Computed properties of CdMgZn2Se2S2 (P-42m)

CdMgZn2Se2S2 was modelled from CdZn3Se4 (P-43m) by replacing 33.3% of the Zn by Mg in an ordered pattern, then making a 2 + 2 superlattice of Se and S (001) planes.

Method
VASP relaxed the cell in PBE, with PBE PAW potentials (Mg, S, Zn, Se, Cd), a 450 eV cutoff, Gaussian smearing of 0.02 eV. A copy was also relaxed with the machine-learned potential PET-MAD-S 1.6.

Computing times, on virtual CPUs of a shared server
Method | k-points | One run
PBE (VASP) | 4×4×2 | 3.8 min on 1 CPU
PET-MAD-S 1.6 | n/a | under 1 s on 1 CPU
One run is the wall time to compute the 16-atom cell from scratch, at fixed geometry with those k-points, plus any analysis of its bands, orbitals and charges, which differs between methods.

The formation energy's elemental references include the S8 molecule.

Structure
The crystal is tetragonal (P-42m). Its primitive cell in extended XYZ format, in Å:
16
Lattice="5.7472 0 0 0 5.7472 0 0 0 11.6333" pbc="T T T"
Mg 2.874 2.874 0.181
Mg 2.874 2.874 5.636
Zn 2.874 0 2.908
Zn 2.874 0 8.725
Zn 0 2.874 2.908
Zn 0 2.874 8.725
S 4.28 4.28 1.637
S 1.467 1.467 1.637
S 4.28 1.467 4.18
S 1.467 4.28 4.18
Se 4.267 4.267 7.3
Se 1.481 1.481 7.3
Se 4.267 1.481 10.15
Se 1.481 4.267 10.15
Cd 0 0 0.129
Cd 0 0 5.688

Properties
Property | Method and value
Band gap (eV) | PBE gives 1.47
Formation energy (eV/atom) | PBE gives −0.848, PET-MAD-S 1.6 gives −1.045
Volume per atom (Å³) | PBE gives 24.02, PET-MAD-S 1.6 gives 23.29
Bulk modulus (GPa) | PET-MAD-S 1.6 gives 60
Harmonic-mean electron mass (m_e) | PBE gives 0.142
Harmonic-mean hole mass (m_e) | PBE gives 0.37

In PBE the gap is direct in this ordered cell; the valence edge is mainly Se p; the conduction edge is mainly Zn s, S s and Se s.

Stability
At 0 K, PET-MAD-S 1.6 finds no imaginary vibration in a supercell of 64 atoms.